Relaxed structures: SiS2

The amount of Se in SiS2 was varied, by putting it in place of one S atom in cells of 72, 48 and 27 atoms. In each cell the atoms and the lattice relaxed.

SiS2 (P-3m1), relaxed in LDA (VASP):
{"group": "P-3m1", "cell": {"a": 3.253, "c": 5.735}, "sites": [["S", "2d", "1/3", "2/3", 0.2299], ["Si", "1a", 0, 0, 0]]}

Se substituting for S in SiS2 (P-3m1), 2.08% Se, relaxed in HSE06+D3 (VASP):
{"group": "P31m", "cell": {"a": 11.297, "c": 11.965}, "sites": [["S", "1a", 0, 0, 0.3906], ["S", "2b", "1/3", "2/3", 0.3907], ["S", "2b", "1/3", "2/3", 0.8928], ["S", "3c", 0, 0.3333, 0.6083], ["S", "3c", 0, 0.3337, 0.1101], ["S", "3c", 0, 0.4999, 0.3907], ["S", "3c", 0, 0.5003, 0.8926], ["S", "3c", 0, 0.8331, 0.608], ["S", "3c", 0, 0.834, 0.1079], ["S", "6d", 0.1666, 0.6669, 0.1104], ["S", "6d", 0.1666, 0.6666, 0.6083], ["S", "6d", 0.1667, 0.3334, 0.3906], ["S", "6d", 0.1675, 0.336, 0.892], ["Se", "1a", 0, 0, 0.8773], ["Si", "3c", 0, 0.1668, 0.4993], ["Si", "3c", 0, 0.1694, 0.9997], ["Si", "3c", 0, 0.6665, 0.4993], ["Si", "3c", 0, 0.6667, 0.001], ["Si", "6d", 0.1667, 0.5, 0.4995], ["Si", "6d", 0.167, 0.5009, 0.0015]]}

Se substituting for S in SiS2 (P-3m1), 2.08% Se, relaxed in rVV10 (our DFT code):
{"group": "P31m", "cell": {"a": 11.539, "c": 11.703}, "sites": [["S", "1a", 0, 0, 0.3859], ["S", "2b", "1/3", "2/3", 0.3861], ["S", "2b", "1/3", "2/3", 0.8877], ["S", "3c", 0, 0.3333, 0.6132], ["S", "3c", 0, 0.3337, 0.1148], ["S", "3c", 0, 0.4999, 0.3861], ["S", "3c", 0, 0.5003, 0.8876], ["S", "3c", 0, 0.8329, 0.6127], ["S", "3c", 0, 0.8337, 0.113], ["S", "6d", 0.1666, 0.6666, 0.6133], ["S", "6d", 0.1666, 0.6668, 0.115], ["S", "6d", 0.1667, 0.3335, 0.3859], ["S", "6d", 0.1675, 0.3361, 0.8872], ["Se", "1a", 0, 0, 0.872], ["Si", "3c", 0, 0.1669, 0.4992], ["Si", "3c", 0, 0.1696, 0], ["Si", "3c", 0, 0.6664, 0.4993], ["Si", "3c", 0, 0.6667, 0.0009], ["Si", "6d", 0.1667, 0.5, 0.4997], ["Si", "6d", 0.1671, 0.5009, 0.0012]]}

Se substituting for S in SiS2 (P-3m1), 2.08% Se, relaxed in r2SCAN+D3(BJ) (our DFT code):
{"group": "P31m", "cell": {"a": 11.358, "c": 11.721}, "sites": [["S", "1a", 0, 0, 0.3877], ["S", "2b", "1/3", "2/3", 0.3879], ["S", "2b", "1/3", "2/3", 0.8895], ["S", "3c", 0, 0.3333, 0.6114], ["S", "3c", 0, 0.3337, 0.113], ["S", "3c", 0, 0.4999, 0.3878], ["S", "3c", 0, 0.5003, 0.8894], ["S", "3c", 0, 0.833, 0.611], ["S", "3c", 0, 0.8338, 0.111], ["S", "6d", 0.1666, 0.6666, 0.6115], ["S", "6d", 0.1666, 0.6668, 0.1132], ["S", "6d", 0.1667, 0.3335, 0.3877], ["S", "6d", 0.1675, 0.3359, 0.889], ["Se", "1a", 0, 0, 0.8746], ["Si", "3c", 0, 0.1668, 0.4993], ["Si", "3c", 0, 0.1694, 0.9998], ["Si", "3c", 0, 0.6665, 0.4994], ["Si", "3c", 0, 0.6667, 0.0009], ["Si", "6d", 0.1667, 0.5, 0.4997], ["Si", "6d", 0.167, 0.5009, 0.0013]]}

Se substituting for S in SiS2 (P-3m1), 3.12% Se, relaxed in HSE06+D3 (VASP):
48
Lattice="-1.6308 -8.4776 -5.9842 1.6323 8.4785 -5.9858 8.1587 -2.8256 -5.9858" pbc="T T T"
S 6.528 -7.541 -13.255
S 4.897 -4.709 -13.281
S 3.265 -1.883 -13.281
S 6.525 -1.885 -13.277
S 4.896 0.941 -13.28
S 8.159 0.942 -13.279
Si 6.528 -5.65 -11.974
Si 4.894 -2.827 -11.978
Si 8.156 -2.826 -11.977
Si 3.266 0 -11.974
Si 6.525 -0.002 -11.977
Si 8.157 2.819 -11.976
S 4.88 -6.574 -10.671
S 3.263 -3.768 -10.677
S 6.525 -3.766 -10.675
S 1.642 -0.965 -10.671
S 4.896 -0.944 -10.675
S 8.157 -0.942 -10.677
S 3.292 1.89 -10.672
S 6.532 1.877 -10.676
S 8.152 4.686 -10.67
Se 6.529 -9.419 -10.498
S -0.004 -7.533 -7.269
S 1.637 -4.707 -7.293
S 4.898 -4.709 -7.294
S -0.001 -1.883 -7.295
S 3.266 -1.882 -7.294
S 6.532 -1.881 -7.269
S 1.631 0.942 -7.293
S 4.892 0.944 -7.294
S 3.262 3.768 -7.298
S 1.632 6.59 -7.294
Si 3.274 -5.653 -5.993
Si 0.028 -5.636 -5.976
Si 1.636 -2.817 -5.993
Si 4.896 -2.825 -5.987
Si 3.256 0.002 -5.99
Si 6.501 0.016 -5.976
Si 1.632 2.826 -5.99
Si 4.893 2.833 -5.994
Si 3.268 5.647 -5.994
Si 1.633 8.448 -5.976
S 3.267 -3.766 -4.691
S 0.018 -3.747 -4.686
S 1.628 -0.934 -4.69
S 4.871 -0.936 -4.684
S 3.262 1.888 -4.691
S 1.635 4.707 -4.691

Se substituting for S in SiS2 (P-3m1), 3.12% Se, relaxed in rVV10 (our DFT code):
48
Lattice="-1.6664 -8.6599 -5.8573 1.6665 8.6599 -5.8573 8.333 -2.8867 -5.8573" pbc="T T T"
Se 8.334 -0.962 -16.075
S 5 -4.809 -13.052
S 3.335 -1.925 -13.052
S 5.003 0.959 -13.052
S 6.666 -7.7 -13.036
S 6.662 -1.927 -13.043
S 8.333 0.964 -13.043
Si 6.666 -5.772 -11.722
Si 4.997 -2.888 -11.719
Si 8.33 -2.889 -11.715
Si 3.334 -0.001 -11.722
Si 6.663 -0.002 -11.715
Si 8.33 2.879 -11.714
S 4.984 -6.717 -10.39
S 3.332 -3.849 -10.392
S 6.663 -3.85 -10.39
S 1.675 -0.986 -10.39
S 4.997 -0.964 -10.39
S 8.331 -0.964 -10.388
S 3.36 1.93 -10.392
S 6.669 1.917 -10.389
S 8.325 4.786 -10.388
S -0.002 -7.697 -7.178
S 1.672 -4.808 -7.197
S 5.001 -4.813 -7.194
S -0.001 -1.921 -7.195
S 3.333 -1.922 -7.194
S 6.668 -1.924 -7.177
S 1.668 0.962 -7.186
S 4.994 0.965 -7.193
S 3.332 3.848 -7.193
S 1.666 6.729 -7.193
Si 0.03 -5.756 -5.858
Si 3.343 -5.775 -5.865
Si 1.67 -2.877 -5.865
Si 4.999 -2.887 -5.863
Si 3.325 0.001 -5.857
Si 6.638 0.017 -5.856
Si 1.667 2.887 -5.855
Si 4.998 2.894 -5.863
Si 3.339 5.768 -5.863
Si 1.667 8.627 -5.856
S 0.018 -3.828 -4.535
S 3.336 -3.847 -4.537
S 1.662 -0.956 -4.532
S 4.975 -0.957 -4.531
S 3.332 1.928 -4.531
S 1.67 4.808 -4.531

Se substituting for S in SiS2 (P-3m1), 3.12% Se, relaxed in r2SCAN+D3(BJ) (our DFT code):
48
Lattice="-1.6404 -8.5238 -5.8657 1.6403 8.5237 -5.8656 8.2018 -2.8413 -5.8656" pbc="T T T"
Se 8.202 -0.947 -16.125
S 6.562 -7.58 -13.03
S 4.921 -4.735 -13.05
S 3.281 -1.895 -13.05
S 6.557 -1.897 -13.043
S 4.923 0.945 -13.049
S 8.202 0.948 -13.044
Si 6.561 -5.681 -11.737
Si 4.918 -2.843 -11.737
Si 8.199 -2.843 -11.734
Si 3.282 -0.001 -11.737
Si 6.558 -0.002 -11.734
Si 8.199 2.834 -11.733
S 4.906 -6.612 -10.425
S 3.279 -3.789 -10.428
S 6.559 -3.789 -10.426
S 1.648 -0.97 -10.425
S 4.92 -0.95 -10.426
S 8.2 -0.948 -10.425
S 3.306 1.899 -10.426
S 6.565 1.887 -10.426
S 8.194 4.712 -10.423
S -0.003 -7.575 -7.164
S 1.646 -4.732 -7.184
S 4.923 -4.736 -7.183
S -0.001 -1.892 -7.184
S 3.281 -1.892 -7.183
S 6.565 -1.892 -7.163
S 1.641 0.947 -7.178
S 4.916 0.95 -7.182
S 3.279 3.787 -7.184
S 1.64 6.624 -7.182
Si 0.027 -5.667 -5.862
Si 3.29 -5.684 -5.874
Si 1.644 -2.832 -5.874
Si 4.921 -2.841 -5.869
Si 3.273 0.001 -5.868
Si 6.536 0.016 -5.861
Si 1.64 2.841 -5.867
Si 4.919 2.848 -5.872
Si 3.285 5.677 -5.872
Si 1.641 8.493 -5.861
S 0.017 -3.769 -4.56
S 3.283 -3.787 -4.563
S 1.636 -0.941 -4.56
S 4.897 -0.942 -4.557
S 3.279 1.898 -4.56
S 1.643 4.732 -4.56

Se substituting for S in SiS2 (P-3m1), 5.56% Se, relaxed in HSE06+D3 (VASP):
{"group": "R3m", "cell": {"a": 9.803, "c": 17.966}, "sites": [["S", "3a", 0, 0, 0.2937], ["S", "3a", 0, 0, 0.6273], ["S", "9b", 0.2214, 0.1107, 0.817], ["S", "9b", 0.2221, 0.111, 0.4824], ["S", "9b", 0.2222, 0.4443, 0.8158], ["S", "18c", 0.0004, 0.3354, 0.9609], ["Se", "3a", 0, 0, 0.9706], ["Si", "9b", 0.1081, 0.5541, 0.5558], ["Si", "9b", 0.1107, 0.5554, 0.8883], ["Si", "9b", 0.1111, 0.2222, 0.555]]}

Se substituting for S in SiS2 (P-3m1), 5.56% Se, relaxed in rVV10 (our DFT code):
{"group": "R3m", "cell": {"a": 10.014, "c": 17.623}, "sites": [["S", "3a", 0, 0, 0.2968], ["S", "3a", 0, 0, 0.6301], ["S", "9b", 0.2216, 0.1108, 0.8139], ["S", "9b", 0.222, 0.444, 0.813], ["S", "9b", 0.2222, 0.1111, 0.4793], ["S", "18c", 0.0003, 0.3355, 0.9639], ["Se", "3a", 0, 0, 0.974], ["Si", "9b", 0.108, 0.554, 0.5558], ["Si", "9b", 0.1104, 0.5552, 0.8885], ["Si", "9b", 0.1111, 0.2222, 0.5548]]}

Se substituting for S in SiS2 (P-3m1), 5.56% Se, relaxed in r2SCAN+D3(BJ) (our DFT code):
{"group": "R3m", "cell": {"a": 9.857, "c": 17.64}, "sites": [["S", "3a", 0, 0, 0.2956], ["S", "3a", 0, 0, 0.6291], ["S", "9b", 0.2216, 0.1108, 0.8151], ["S", "9b", 0.2221, 0.4442, 0.8141], ["S", "9b", 0.2221, 0.1111, 0.4806], ["S", "18c", 0.0004, 0.3354, 0.9627], ["Se", "3a", 0, 0, 0.9723], ["Si", "9b", 0.1081, 0.5541, 0.5558], ["Si", "9b", 0.1106, 0.5553, 0.8884], ["Si", "9b", 0.1111, 0.2222, 0.5549]]}

Se substituting for S in SiS2 (P-3m1), 5.56% Se, relaxed in LDA (VASP):
{"group": "R3m", "cell": {"a": 9.793, "c": 17.285}, "sites": [["S", "3a", 0, 0, 0.2974], ["S", "3a", 0, 0, 0.6311], ["S", "9b", 0.2214, 0.1107, 0.8132], ["S", "9b", 0.222, 0.111, 0.4786], ["S", "9b", 0.222, 0.4441, 0.812], ["S", "18c", 0.0005, 0.3355, 0.9646], ["Se", "3a", 0, 0, 0.9748], ["Si", "9b", 0.1082, 0.5541, 0.5558], ["Si", "9b", 0.1106, 0.5553, 0.8882], ["Si", "9b", 0.1111, 0.5556, 0.2217]]}

Se substituting for S in SiS2 (P-3m1), 5.56% Se, relaxed in r2SCAN+D4 (VASP):
{"group": "R3m", "cell": {"a": 9.861, "c": 17.778}, "sites": [["S", "3a", 0, 0, 0.2951], ["S", "3a", 0, 0, 0.6284], ["S", "9b", 0.2215, 0.1108, 0.8157], ["S", "9b", 0.2221, 0.4443, 0.8147], ["S", "9b", 0.2221, 0.1111, 0.4812], ["S", "18c", 0.0003, 0.3354, 0.9621], ["Se", "3a", 0, 0, 0.9717], ["Si", "9b", 0.108, 0.554, 0.5558], ["Si", "9b", 0.1106, 0.5553, 0.8884], ["Si", "9b", 0.1111, 0.2221, 0.5549]]}
